Computed properties of Ba4Mg4PbGe3 (I4mm)

This crystal was derived from BaCaPb (P4/nmm) by replacing Ca by Mg, then replacing 75% of the Pb by Ge in an ordered pattern.

How was it computed?
We optimised the atoms and lattice with plane-wave r2SCAN in our DFT code, keeping the symmetry. For comparison we relaxed it with the hybrid HSE06 (our DFT code) and PBEsol (our DFT code).

Computing times, on virtual CPUs of a shared AMD EPYC server
Method | k-points | One run
r2SCAN (our DFT code) | 5×5×5 | 99 s on 1 CPU
PBEsol (our DFT code) | 5×5×5 | 49 s on 1 CPU
rSCAN (VASP) | 5×5×5 | not given
mTASK (VASP) | 5×5×5 | not given
HSE06 (our DFT code) | 5×5×5 | 83 s on 8 CPUs
One run is the wall time to compute the 12-atom cell from scratch, at fixed geometry with those k-points, plus any analysis of its bands, orbitals and charges, which differs between methods.

HSE06 tends to make a metal's bands too wide and its moments too large, so a GGA is often nearer to measurement. The density of states is a broadened average over interpolated bands, and can be 20% or more from the value at the Fermi level itself.

What does the calculation predict?
Property | r2SCAN | HSE06 | PBEsol
Formation energy (eV/atom) | −0.632 | −0.596 | −0.558
Volume per atom (Å³) | 30.17 | 30.28 | 29.16
Bulk modulus (GPa) | 34 | n/a | 34
Density of states within 0.4 eV of E_F (states/eV per atom) | 0.13 | 0.09 | 0.21
Shear modulus (GPa) | 24 | n/a | 23

It has no band gap in r2SCAN, and the states at the Fermi level are mainly Ge p and Ba d. It has none in HSE06 either.

What is known of its stability?
At 0 K, PBEsol finds no imaginary vibration at the zone centre. Its r2SCAN energy of mixing from BaMgPb and BaMgGe in the P4/nmm structure is +14 meV/atom.

Where are the atoms?
data_Ba4Mg4PbGe3
_symmetry_space_group_name_H-M 'I4mm'
_symmetry_Int_Tables_number 107
_cell_length_a 6.731
_cell_length_b 6.731
_cell_length_c 15.981
_cell_angle_alpha 90
_cell_angle_beta 90
_cell_angle_gamma 90
loop_
_atom_site_label
_atom_site_fract_x
_atom_site_fract_y
_atom_site_fract_z
Mg1 0.2431 0.2431 0.2522
Ba1 0 0 0.9165
Ba2 0 0 0.4163
Ba3 0 0.5 0.0806
Ge1 0 0 0.1488
Pb1 0 0 0.6432
Ge2 0 0.5 0.3527